Monoclinic ZrHf3N4 from first principles

ZrHf3N4 was modelled from ZrTi3N4 (C2/m; itself made from TiN by substitution) by replacing Ti by Hf.

PBEsol: plane-wave DFT, gave the structure
PET-OMat-S: machine-learned potential, relaxed for itself

Computing times, on virtual CPUs of a shared Intel Xeon (Granite Rapids) server
Method | k-points | One run
PBEsol | 14×14×8 | 4.6 min on 2 CPUs
r2SCAN | 14×14×8 | 2.9 min on 2 CPUs
PET-OMat-S | n/a | under 1 s on 1 CPU
One run is the wall time to compute the 8-atom cell from scratch, at fixed geometry with those k-points, plus any analysis of its bands, orbitals and charges, which differs between methods.

The density of states is a broadened average over interpolated bands, and can be 20% or more from the value at the Fermi level itself.

data_ZrHf3N4
_symmetry_space_group_name_H-M 'C2/m'
_symmetry_Int_Tables_number 12
_cell_length_a 10.585
_cell_length_b 3.191
_cell_length_c 5.534
_cell_angle_alpha 90
_cell_angle_beta 100.05
_cell_angle_gamma 90
loop_
_atom_site_label
_atom_site_fract_x
_atom_site_fract_y
_atom_site_fract_z
N1 0.3721 0 0.1296
N2 0.1266 0 0.381
Hf1 0.7484 0 0.2477
Hf2 0 0.5 0.5
Zr1 0 0 0

Property | PBEsol | PET-OMat-S
Formation energy (eV/atom) | −1.895 | −1.816
Volume per atom (Å³) | 11.50 | 11.78
Bulk modulus (GPa) | n/a | 249
Density of states at E_F (states/eV per atom) | 0.31 | n/a
Highest phonon at Γ (cm⁻¹) | 532 | 504

It has no band gap in PBEsol, and the states at the Fermi level are mainly Hf d and Zr d.

At 0 K, PBEsol finds no imaginary vibration at the zone centre.